Computed properties of Cd6Mg2Se5Te3 (P3m1)

Cd6Mg2Se5Te3 was built from Cd6Zn2Se5Te3 (P3m1; itself made from CdSe by substitution) by replacing Zn by Mg.

Method
Structure relaxed by r2SCAN in the program VASP. Also run on that structure: the hybrid HSE06 (VASP). Relaxed separately: PBEsol (VASP).

Computing times, on virtual CPUs of a shared AMD EPYC server
Method | k-points | One run
r2SCAN (VASP) | 7×7×1 | 4.9 min on 8 CPUs
PBEsol (VASP) | 7×7×1 | 3.1 min on 2 CPUs
HSE06 (VASP) | 4×4×1 | 5.5 min on 16 CPUs
One run is the wall time to compute the 16-atom cell from scratch, at fixed geometry with those k-points, plus any analysis of its bands, orbitals and charges, which differs between methods. Semilocal runs correct the energies, forces and stresses of HSE06 (VASP) for a coarse k-mesh, and a single run's time leaves them out.

Spin-orbit coupling is left out of the properties listed below, though the crystal holds Te. The HSE06 k-mesh is coarse, which can put its gap about 0.1 eV off.

Structure
Trigonal, P3m1 (No. 156), with a = 4.430 Å, c = 28.845 Å
Mg 1b (1/3, 2/3, 0.1262), 1b (1/3, 2/3, 0.8746)
Se 1b (1/3, 2/3, 0.2154), 1a (0, 0, 0.3364), 1b (1/3, 2/3, 0.7300), 1b (1/3, 2/3, 0.9638), 1a (0, 0, 0.8510)
Cd 1a (0, 0, 0.2441), 1b (1/3, 2/3, 0.3649), 1a (0, 0, 0.5018), 1b (1/3, 2/3, 0.6379), 1a (0, 0, 0.7587), 1a (0, 0, 0.9928)
Te 1a (0, 0, 0.0912), 1b (1/3, 2/3, 0.4634), 1a (0, 0, 0.5996)

Properties
Property | r2SCAN | HSE06 | PBEsol
Band gap (eV) | 0.74 | 1.12 | 0.22
Formation energy (eV/atom) | −0.821 | n/a | −0.617
Volume per atom (Å³) | 30.64 | n/a | 29.99
Harmonic-mean electron mass (m_e) | 0.120 | n/a | n/a

In r2SCAN the gap is direct; the valence edge is mainly Te p; the conduction edge is mainly Cd s and Se s. GAM in the program VASP disagrees on the volume per atom, giving 33.19 Å³.

Stability
At 0 K, the machine-learned potential PET-OMAD-S finds no imaginary vibration in a supercell of 64 atoms.